NaCuF2 (P63/mmc)

This crystal was modelled from NaAgF2 (P63/mmc) by replacing Ag by Cu.

Method
Structure relaxed by r2SCAN in the program VASP. Also run on that structure: the hybrid HSE06 (VASP). Relaxed separately: PBEsol (VASP) and the machine-learned potential PET-MAD-S 1.6.

Computing times, on virtual CPUs of a shared AMD EPYC server
Method | k-points | One run
r2SCAN (VASP) | 15×15×4 | 5 min on 2 CPUs
PBEsol (VASP) | 15×15×4 | 4.6 min on 1 CPU
TASK (VASP) | 15×15×4 | 6.4 min on 2 CPUs
HSE06 (VASP) | 6×6×2 | 17 min on 12 CPUs
PET-MAD-S 1.6 | n/a | under 1 s on 1 CPU
One run is the wall time to compute the 8-atom cell from scratch, at fixed geometry with those k-points, plus any analysis of its bands, orbitals and charges, which differs between methods. Semilocal runs correct the energies, forces and stresses of HSE06 (VASP) for a coarse k-mesh, and a single run's time leaves them out.

A machine-learned potential finds that this structure, once disturbed, distorts and gains at least 196 meV per atom. Optical values are for the mean permittivity over polarisations, from direct transitions, broadened by 0.1 eV or more, and lack excitons, local fields and phonons. They have a k-mesh of their own (32×32×8), which can leave them a few per cent off. The onset of absorption is not the band gap. In tests on known crystals, it was typically 23% too low in PBEsol and 8% too low in r2SCAN. In tests on transparent crystals, the index at 589 nm was typically 11% too high in PBEsol and 6% too high in r2SCAN. In tests on known crystals, the index and extinction at 193 nm were typically 0.1 off, and at times 0.6. A method whose gap is too narrow can find absorption in a crystal that is really transparent at that wavelength. The HSE06 k-mesh is coarse, which can put its gap about 0.05 eV off.

Structure
The crystal is hexagonal (P63/mmc). Its primitive cell in POSCAR format:
NaCuF2
1.0
3.0893 0 0
-1.5446 2.6754 0
0 0 11.0478
F Na Cu
4 2 2
Direct
0.3333 0.6667 0.621
0.6667 0.3333 0.379
0.6667 0.3333 0.121
0.3333 0.6667 0.879
0 0 0
0 0 0.5
0.3333 0.6667 0.25
0.6667 0.3333 0.75

Properties
Property | Method and value
Band gap (eV) | r2SCAN gives 0.23, HSE06 gives 2.12, PBEsol gives 0.00
Formation energy (eV/atom) | r2SCAN gives −1.963, PBEsol gives −1.693, PET-MAD-S 1.6 gives −1.966
Volume per atom (Å³) | r2SCAN gives 11.41, PBEsol gives 11.50, PET-MAD-S 1.6 gives 11.50
Onset of strong absorption (10 per μm), in eV | r2SCAN gives 4.71
Reflectance at 589 nm (%) | r2SCAN gives 6.4, PBEsol gives 5.8
Refractive index at 589 nm | r2SCAN gives 1.66, PBEsol gives 1.61
Extinction coefficient at 193 nm | r2SCAN gives 0.48, PBEsol gives 0.62

Local-orbital vdW-DF in the program SIESTA disagrees on the volume per atom, giving 12.97 Å³. TASK in the program VASP disagrees on the extinction coefficient at 193 nm, giving 0.16.

Stability
At 0 K, PBEsol finds it unstable, with imaginary vibration at the zone centre (down to 93i cm⁻¹).